Relaxed structures: BN

In BN, one B atom in 36 was replaced by Ga, As or In. All runs used one cell of 72 atoms, in which the atoms and the lattice relaxed.

BN (P63mc), relaxed in r2SCAN+SOC:
{"group": "P6_3mc", "cell": {"a": 2.544, "c": 4.208}, "sites": [["B", "2b", "1/3", "2/3", 0.0001], ["N", "2b", "1/3", "2/3", 0.6255]]}

BN (P63mc), relaxed in HSEsol:
{"group": "P6_3mc", "cell": {"a": 2.526, "c": 4.178}, "sites": [["B", "2b", "1/3", "2/3", 0.0001], ["N", "2b", "1/3", "2/3", 0.6255]]}

Ga substituting for B in BN (P63mc), 1 in 36, relaxed in r2SCAN:
{"group": "P3m1", "cell": {"a": 7.692, "c": 8.476}, "sites": [["B", "1a", 0, 0, 0.4964], ["B", "1b", "1/3", "2/3", 0.0002], ["B", "1b", "1/3", "2/3", 0.5004], ["B", "1c", "2/3", "1/3", 0.001], ["B", "1c", "2/3", "1/3", 0.5011], ["B", "3d", 0.1105, 0.5553, 0.2508], ["B", "3d", 0.1112, 0.5556, 0.75], ["B", "3d", 0.1119, 0.2238, 0.7429], ["B", "3d", 0.1147, 0.2293, 0.2528], ["B", "3d", 0.4445, 0.2222, 0.7508], ["B", "3d", 0.4448, 0.2224, 0.2508], ["B", "6e", 0.003, 0.3392, 0.0017], ["B", "6e", 0.3346, 0.0002, 0.4998], ["Ga", "1a", 0, 0, 0.9985], ["N", "1a", 0, 0, 0.3096], ["N", "1a", 0, 0, 0.7867], ["N", "1b", "1/3", "2/3", 0.3127], ["N", "1b", "1/3", "2/3", 0.813], ["N", "1c", "2/3", "1/3", 0.3134], ["N", "1c", "2/3", "1/3", 0.8137], ["N", "3d", 0.1104, 0.5552, 0.0627], ["N", "3d", 0.1113, 0.5557, 0.5632], ["N", "3d", 0.1124, 0.2248, 0.5583], ["N", "3d", 0.1261, 0.2521, 0.0717], ["N", "3d", 0.4439, 0.222, 0.0636], ["N", "3d", 0.4445, 0.2223, 0.5635], ["N", "6e", 0.0004, 0.3332, 0.8124], ["N", "6e", 0.3353, 0.0007, 0.3145]]}

Ga substituting for B in BN (P63mc), 1 in 36, relaxed in PBEsol:
{"group": "P3m1", "cell": {"a": 7.682, "c": 8.467}, "sites": [["B", "1a", 0, 0, 0.4966], ["B", "1b", "1/3", "2/3", 0.0003], ["B", "1b", "1/3", "2/3", 0.5003], ["B", "1c", "2/3", "1/3", 0.0009], ["B", "1c", "2/3", "1/3", 0.501], ["B", "3d", 0.1106, 0.5553, 0.2506], ["B", "3d", 0.1113, 0.5556, 0.75], ["B", "3d", 0.1121, 0.2241, 0.7429], ["B", "3d", 0.1145, 0.2291, 0.253], ["B", "3d", 0.4445, 0.2222, 0.7508], ["B", "3d", 0.4448, 0.2224, 0.2508], ["B", "6e", 0.0027, 0.339, 0.0016], ["B", "6e", 0.3347, 0.0002, 0.4998], ["Ga", "1a", 0, 0, 0.9982], ["N", "1a", 0, 0, 0.3097], ["N", "1a", 0, 0, 0.7861], ["N", "1b", "1/3", "2/3", 0.3128], ["N", "1b", "1/3", "2/3", 0.813], ["N", "1c", "2/3", "1/3", 0.3134], ["N", "1c", "2/3", "1/3", 0.8137], ["N", "3d", 0.1105, 0.5552, 0.0627], ["N", "3d", 0.1113, 0.5557, 0.5632], ["N", "3d", 0.1124, 0.2248, 0.5582], ["N", "3d", 0.1263, 0.2525, 0.072], ["N", "3d", 0.4439, 0.222, 0.0636], ["N", "3d", 0.4445, 0.2223, 0.5636], ["N", "6e", 0.0004, 0.3332, 0.8125], ["N", "6e", 0.3354, 0.0008, 0.3145]]}

Ga substituting for B in BN (P63mc), 1 in 36, relaxed in r2SCAN+SOC:
{"group": "P3m1", "cell": {"a": 7.692, "c": 8.476}, "sites": [["B", "1a", 0, 0, 0.4964], ["B", "1b", "1/3", "2/3", 0.0002], ["B", "1b", "1/3", "2/3", 0.5004], ["B", "1c", "2/3", "1/3", 0.001], ["B", "1c", "2/3", "1/3", 0.5011], ["B", "3d", 0.1105, 0.5553, 0.2508], ["B", "3d", 0.1112, 0.5556, 0.75], ["B", "3d", 0.1119, 0.2238, 0.7429], ["B", "3d", 0.1147, 0.2293, 0.2528], ["B", "3d", 0.4445, 0.2222, 0.7508], ["B", "3d", 0.4448, 0.2224, 0.2508], ["B", "6e", 0.0029, 0.3392, 0.0017], ["B", "6e", 0.3346, 0.0002, 0.4998], ["Ga", "1a", 0, 0, 0.9985], ["N", "1a", 0, 0, 0.3096], ["N", "1a", 0, 0, 0.7868], ["N", "1b", "1/3", "2/3", 0.3127], ["N", "1b", "1/3", "2/3", 0.813], ["N", "1c", "2/3", "1/3", 0.3134], ["N", "1c", "2/3", "1/3", 0.8137], ["N", "3d", 0.1104, 0.5552, 0.0627], ["N", "3d", 0.1113, 0.5557, 0.5632], ["N", "3d", 0.1124, 0.2248, 0.5583], ["N", "3d", 0.126, 0.2521, 0.0717], ["N", "3d", 0.4439, 0.222, 0.0636], ["N", "3d", 0.4445, 0.2223, 0.5635], ["N", "6e", 0.0004, 0.3332, 0.8124], ["N", "6e", 0.3353, 0.0007, 0.3145]]}

Ga substituting for B in BN (P63mc), 1 in 36, relaxed in HSE06:
{"group": "P3m1", "cell": {"a": 7.665, "c": 8.442}, "sites": [["B", "1a", 0, 0, 0.4966], ["B", "1b", "1/3", "2/3", 0.0003], ["B", "1b", "1/3", "2/3", 0.5004], ["B", "1c", "2/3", "1/3", 0.001], ["B", "1c", "2/3", "1/3", 0.5011], ["B", "3d", 0.1106, 0.5553, 0.2507], ["B", "3d", 0.1112, 0.5556, 0.75], ["B", "3d", 0.112, 0.224, 0.7429], ["B", "3d", 0.1146, 0.2293, 0.253], ["B", "3d", 0.4445, 0.2222, 0.7508], ["B", "3d", 0.4448, 0.2224, 0.2508], ["B", "6e", 0.0028, 0.3392, 0.0017], ["B", "6e", 0.3347, 0.0002, 0.4998], ["Ga", "1a", 0, 0, 0.9985], ["N", "1a", 0, 0, 0.3096], ["N", "1a", 0, 0, 0.7863], ["N", "1b", "1/3", "2/3", 0.3127], ["N", "1b", "1/3", "2/3", 0.813], ["N", "1c", "2/3", "1/3", 0.3134], ["N", "1c", "2/3", "1/3", 0.8137], ["N", "3d", 0.1105, 0.5552, 0.0627], ["N", "3d", 0.1113, 0.5557, 0.5632], ["N", "3d", 0.1124, 0.2248, 0.5582], ["N", "3d", 0.1263, 0.2526, 0.0719], ["N", "3d", 0.4439, 0.222, 0.0636], ["N", "3d", 0.4445, 0.2223, 0.5635], ["N", "6e", 0.0004, 0.3332, 0.8125], ["N", "6e", 0.3353, 0.0007, 0.3145]]}

Ga substituting for B in BN (P63mc), 1 in 36, relaxed in HSEsol:
{"group": "P3m1", "cell": {"a": 7.638, "c": 8.415}, "sites": [["B", "1a", 0, 0, 0.4966], ["B", "1b", "1/3", "2/3", 0.0003], ["B", "1b", "1/3", "2/3", 0.5003], ["B", "1c", "2/3", "1/3", 0.0009], ["B", "1c", "2/3", "1/3", 0.501], ["B", "3d", 0.1106, 0.5553, 0.2506], ["B", "3d", 0.1113, 0.5556, 0.75], ["B", "3d", 0.112, 0.2241, 0.7429], ["B", "3d", 0.1146, 0.2291, 0.253], ["B", "3d", 0.4445, 0.2222, 0.7508], ["B", "3d", 0.4448, 0.2224, 0.2508], ["B", "6e", 0.0027, 0.3391, 0.0016], ["B", "6e", 0.3347, 0.0002, 0.4998], ["Ga", "1a", 0, 0, 0.9985], ["N", "1a", 0, 0, 0.3096], ["N", "1a", 0, 0, 0.7864], ["N", "1b", "1/3", "2/3", 0.3128], ["N", "1b", "1/3", "2/3", 0.813], ["N", "1c", "2/3", "1/3", 0.3134], ["N", "1c", "2/3", "1/3", 0.8137], ["N", "3d", 0.1105, 0.5553, 0.0627], ["N", "3d", 0.1113, 0.5557, 0.5632], ["N", "3d", 0.1124, 0.2248, 0.5582], ["N", "3d", 0.1262, 0.2523, 0.0719], ["N", "3d", 0.4439, 0.222, 0.0636], ["N", "3d", 0.4445, 0.2223, 0.5636], ["N", "6e", 0.0005, 0.3332, 0.8125], ["N", "6e", 0.3353, 0.0007, 0.3145]]}

As substituting for B in BN (P63mc), 1 in 36, relaxed in r2SCAN:
{"group": "P3m1", "cell": {"a": 7.693, "c": 8.56}, "sites": [["As", "1a", 0, 0, 0.9928], ["B", "1a", 0, 0, 0.5025], ["B", "1b", "1/3", "2/3", 0.5018], ["B", "1b", "1/3", "2/3", 0.9999], ["B", "1c", "2/3", "1/3", 0.0007], ["B", "1c", "2/3", "1/3", 0.5027], ["B", "3d", 0.1103, 0.5552, 0.2518], ["B", "3d", 0.111, 0.5555, 0.7508], ["B", "3d", 0.1112, 0.2225, 0.736], ["B", "3d", 0.1148, 0.2296, 0.2583], ["B", "3d", 0.444, 0.222, 0.7515], ["B", "3d", 0.4454, 0.2227, 0.2521], ["B", "6e", 0.0005, 0.3363, 0.4994], ["B", "6e", 0.0018, 0.3389, 0.0023], ["N", "1a", 0, 0, 0.3122], ["N", "1a", 0, 0, 0.7469], ["N", "1b", "1/3", "2/3", 0.3132], ["N", "1b", "1/3", "2/3", 0.8135], ["N", "1c", "2/3", "1/3", 0.314], ["N", "1c", "2/3", "1/3", 0.8143], ["N", "3d", 0.1105, 0.5553, 0.0629], ["N", "3d", 0.1112, 0.5556, 0.5639], ["N", "3d", 0.1162, 0.2323, 0.553], ["N", "3d", 0.1265, 0.2531, 0.0802], ["N", "3d", 0.4441, 0.222, 0.064], ["N", "3d", 0.4442, 0.2221, 0.5643], ["N", "6e", 0.0004, 0.332, 0.8131], ["N", "6e", 0.3369, 0.0015, 0.3152]]}

As substituting for B in BN (P63mc), 1 in 36, relaxed in PBEsol:
{"group": "P3m1", "cell": {"a": 7.688, "c": 8.539}, "sites": [["As", "1a", 0, 0, 0.9911], ["B", "1a", 0, 0, 0.5004], ["B", "1b", "1/3", "2/3", 0.0002], ["B", "1b", "1/3", "2/3", 0.5014], ["B", "1c", "2/3", "1/3", 0.0008], ["B", "1c", "2/3", "1/3", 0.5023], ["B", "3d", 0.1104, 0.5552, 0.2514], ["B", "3d", 0.1112, 0.5556, 0.7507], ["B", "3d", 0.1118, 0.2236, 0.7366], ["B", "3d", 0.1151, 0.2302, 0.2577], ["B", "3d", 0.4441, 0.2221, 0.7513], ["B", "3d", 0.4452, 0.2226, 0.2519], ["B", "6e", 0.0002, 0.3361, 0.4994], ["B", "6e", 0.0019, 0.339, 0.0023], ["N", "1a", 0, 0, 0.3113], ["N", "1a", 0, 0, 0.7511], ["N", "1b", "1/3", "2/3", 0.3133], ["N", "1b", "1/3", "2/3", 0.8136], ["N", "1c", "2/3", "1/3", 0.314], ["N", "1c", "2/3", "1/3", 0.8143], ["N", "3d", 0.1105, 0.5552, 0.0629], ["N", "3d", 0.1113, 0.5556, 0.564], ["N", "3d", 0.1155, 0.2311, 0.5534], ["N", "3d", 0.1284, 0.2568, 0.0803], ["N", "3d", 0.444, 0.222, 0.0641], ["N", "3d", 0.4443, 0.2222, 0.5644], ["N", "6e", 0.0005, 0.3321, 0.8131], ["N", "6e", 0.3369, 0.0017, 0.3154]]}

As substituting for B in BN (P63mc), 1 in 36, relaxed in r2SCAN+SOC:
{"group": "P3m1", "cell": {"a": 7.693, "c": 8.56}, "sites": [["As", "1a", 0, 0, 0.9928], ["B", "1a", 0, 0, 0.5026], ["B", "1b", "1/3", "2/3", 0.5018], ["B", "1b", "1/3", "2/3", 0.9999], ["B", "1c", "2/3", "1/3", 0.0007], ["B", "1c", "2/3", "1/3", 0.5027], ["B", "3d", 0.1103, 0.5552, 0.2518], ["B", "3d", 0.111, 0.5555, 0.7508], ["B", "3d", 0.1113, 0.2225, 0.736], ["B", "3d", 0.1148, 0.2296, 0.2583], ["B", "3d", 0.444, 0.222, 0.7515], ["B", "3d", 0.4454, 0.2227, 0.2521], ["B", "6e", 0.0005, 0.3363, 0.4994], ["B", "6e", 0.0018, 0.3389, 0.0023], ["N", "1a", 0, 0, 0.3122], ["N", "1a", 0, 0, 0.7469], ["N", "1b", "1/3", "2/3", 0.3132], ["N", "1b", "1/3", "2/3", 0.8135], ["N", "1c", "2/3", "1/3", 0.314], ["N", "1c", "2/3", "1/3", 0.8143], ["N", "3d", 0.1106, 0.5553, 0.0629], ["N", "3d", 0.1112, 0.5556, 0.5639], ["N", "3d", 0.1162, 0.2324, 0.553], ["N", "3d", 0.1265, 0.2531, 0.0802], ["N", "3d", 0.4441, 0.222, 0.064], ["N", "3d", 0.4442, 0.2221, 0.5643], ["N", "6e", 0.0004, 0.332, 0.8131], ["N", "6e", 0.3369, 0.0015, 0.3152]]}

As substituting for B in BN (P63mc), 1 in 36, relaxed in HSE06 (doubtful: this method may have relaxed the cell to another structure than the given one):
{"group": "P3m1", "cell": {"a": 7.663, "c": 8.537}, "sites": [["As", "1a", 0, 0, 0.9924], ["B", "1a", 0, 0, 0.5508], ["B", "1b", "1/3", "2/3", 0], ["B", "1b", "1/3", "2/3", 0.501], ["B", "1c", "2/3", "1/3", 0.0006], ["B", "1c", "2/3", "1/3", 0.5019], ["B", "3d", 0.1103, 0.5552, 0.2518], ["B", "3d", 0.1111, 0.5556, 0.7498], ["B", "3d", 0.1116, 0.2231, 0.2585], ["B", "3d", 0.1153, 0.2306, 0.7391], ["B", "3d", 0.4442, 0.2221, 0.7505], ["B", "3d", 0.4449, 0.2225, 0.2521], ["B", "6e", 0.0005, 0.3361, 0.4985], ["B", "6e", 0.0016, 0.3391, 0.0018], ["N", "1a", 0, 0, 0.2998], ["N", "1a", 0, 0, 0.7298], ["N", "1b", "1/3", "2/3", 0.3131], ["N", "1b", "1/3", "2/3", 0.8129], ["N", "1c", "2/3", "1/3", 0.3138], ["N", "1c", "2/3", "1/3", 0.8137], ["N", "3d", 0.1109, 0.5554, 0.5632], ["N", "3d", 0.111, 0.5555, 0.063], ["N", "3d", 0.1189, 0.2378, 0.5557], ["N", "3d", 0.1245, 0.249, 0.0758], ["N", "3d", 0.444, 0.222, 0.5639], ["N", "3d", 0.4441, 0.2221, 0.0636], ["N", "6e", 0.0004, 0.3327, 0.8135], ["N", "6e", 0.3361, 0.0014, 0.3145]]}

As substituting for B in BN (P63mc), 1 in 36, relaxed in HSEsol (doubtful: this method may have relaxed the cell to another structure than the given one):
{"group": "P3m1", "cell": {"a": 7.637, "c": 8.507}, "sites": [["As", "1a", 0, 0, 0.992], ["B", "1a", 0, 0, 0.5495], ["B", "1b", "1/3", "2/3", 0.0001], ["B", "1b", "1/3", "2/3", 0.501], ["B", "1c", "2/3", "1/3", 0.0006], ["B", "1c", "2/3", "1/3", 0.5019], ["B", "3d", 0.1103, 0.5552, 0.2517], ["B", "3d", 0.1111, 0.5556, 0.7498], ["B", "3d", 0.1116, 0.2232, 0.2587], ["B", "3d", 0.1153, 0.2306, 0.739], ["B", "3d", 0.4442, 0.2221, 0.7505], ["B", "3d", 0.4449, 0.2225, 0.252], ["B", "6e", 0.0005, 0.3362, 0.4985], ["B", "6e", 0.0015, 0.3389, 0.0017], ["N", "1a", 0, 0, 0.3008], ["N", "1a", 0, 0, 0.7295], ["N", "1b", "1/3", "2/3", 0.3132], ["N", "1b", "1/3", "2/3", 0.813], ["N", "1c", "2/3", "1/3", 0.3138], ["N", "1c", "2/3", "1/3", 0.8138], ["N", "3d", 0.1108, 0.5554, 0.5633], ["N", "3d", 0.111, 0.5555, 0.0631], ["N", "3d", 0.119, 0.238, 0.5555], ["N", "3d", 0.1243, 0.2487, 0.076], ["N", "3d", 0.444, 0.222, 0.564], ["N", "3d", 0.4441, 0.2221, 0.0636], ["N", "6e", 0.0004, 0.3327, 0.8136], ["N", "6e", 0.3361, 0.0015, 0.3145]]}

In substituting for B in BN (P63mc), 1 in 36, relaxed in r2SCAN+SOC:
{"group": "P3m1", "cell": {"a": 7.729, "c": 8.519}, "sites": [["B", "1a", 0, 0, 0.494], ["B", "1b", "1/3", "2/3", 0.0006], ["B", "1b", "1/3", "2/3", 0.5005], ["B", "1c", "2/3", "1/3", 0.0016], ["B", "1c", "2/3", "1/3", 0.5018], ["B", "3d", 0.1102, 0.5551, 0.2513], ["B", "3d", 0.1113, 0.5557, 0.7501], ["B", "3d", 0.1122, 0.2245, 0.7381], ["B", "3d", 0.1167, 0.2334, 0.2542], ["B", "3d", 0.4445, 0.2222, 0.7513], ["B", "3d", 0.445, 0.2225, 0.2515], ["B", "6e", 0.0046, 0.342, 0.0032], ["B", "6e", 0.3353, 0.0001, 0.4995], ["In", "1a", 0, 0, 0.9951], ["N", "1a", 0, 0, 0.3086], ["N", "1a", 0, 0, 0.7706], ["N", "1b", "1/3", "2/3", 0.3126], ["N", "1b", "1/3", "2/3", 0.8134], ["N", "1c", "2/3", "1/3", 0.3138], ["N", "1c", "2/3", "1/3", 0.8144], ["N", "3d", 0.1098, 0.5549, 0.0625], ["N", "3d", 0.1114, 0.5557, 0.5634], ["N", "3d", 0.1134, 0.2268, 0.5554], ["N", "3d", 0.1337, 0.2675, 0.0776], ["N", "3d", 0.4437, 0.2218, 0.0644], ["N", "3d", 0.4444, 0.2222, 0.564], ["N", "6e", 0.0007, 0.3328, 0.8122], ["N", "6e", 0.3366, 0.0012, 0.3155]]}

In substituting for B in BN (P63mc), 1 in 36, relaxed in HSE06:
{"group": "P3m1", "cell": {"a": 7.701, "c": 8.484}, "sites": [["B", "1a", 0, 0, 0.4943], ["B", "1b", "1/3", "2/3", 0.0005], ["B", "1b", "1/3", "2/3", 0.5006], ["B", "1c", "2/3", "1/3", 0.0014], ["B", "1c", "2/3", "1/3", 0.5018], ["B", "3d", 0.1101, 0.5551, 0.2511], ["B", "3d", 0.1113, 0.5557, 0.7502], ["B", "3d", 0.1125, 0.225, 0.7383], ["B", "3d", 0.1165, 0.2329, 0.2546], ["B", "3d", 0.4445, 0.2222, 0.7512], ["B", "3d", 0.4452, 0.2226, 0.2515], ["B", "6e", 0.0042, 0.3417, 0.003], ["B", "6e", 0.3355, 0.0003, 0.4995], ["In", "1a", 0, 0, 0.9951], ["N", "1a", 0, 0, 0.3086], ["N", "1a", 0, 0, 0.7704], ["N", "1b", "1/3", "2/3", 0.3127], ["N", "1b", "1/3", "2/3", 0.8132], ["N", "1c", "2/3", "1/3", 0.3141], ["N", "1c", "2/3", "1/3", 0.8142], ["N", "3d", 0.1099, 0.555, 0.0624], ["N", "3d", 0.1114, 0.5557, 0.5635], ["N", "3d", 0.1135, 0.2269, 0.5553], ["N", "3d", 0.1338, 0.2675, 0.0776], ["N", "3d", 0.4438, 0.2219, 0.0643], ["N", "3d", 0.4446, 0.2223, 0.564], ["N", "6e", 0.0006, 0.3328, 0.8124], ["N", "6e", 0.3366, 0.0012, 0.3154]]}
